Relaxed structures: CsRbSnF6

In CsRbSnF6, every Rb atom was replaced by Na, K or Tl. Each began in the structure of CsRbSnF6, and the atoms and the lattice relaxed within its symmetry.

CsTlSnF6 (P3m1), relaxed in PBEsol (GPAW):
{"group": "P3m1", "cell": {"a": 6.159, "c": 5.18}, "sites": [["Cs", "1c", "2/3", "1/3", 0.6777], ["F", "3d", 0.1554, 0.3109, 0.8066], ["F", "3d", 0.3098, 0.1549, 0.2285], ["Sn", "1a", 0, 0, 0.0182], ["Tl", "1b", "1/3", "2/3", 0.1988]]}

CsKSnF6 (P3m1), held on the lattice of CsRbSnF6, relaxed in PBEsol (GPAW):
{"group": "P3m1", "cell": {"a": 6.18, "c": 4.911}, "sites": [["Cs", "1c", "2/3", "1/3", 0.7018], ["F", "3d", 0.1553, 0.3106, 0.7718], ["F", "3d", 0.3076, 0.1538, 0.2189], ["K", "1b", "1/3", "2/3", 0.3318], ["Sn", "1a", 0, 0, 0.9942]]}
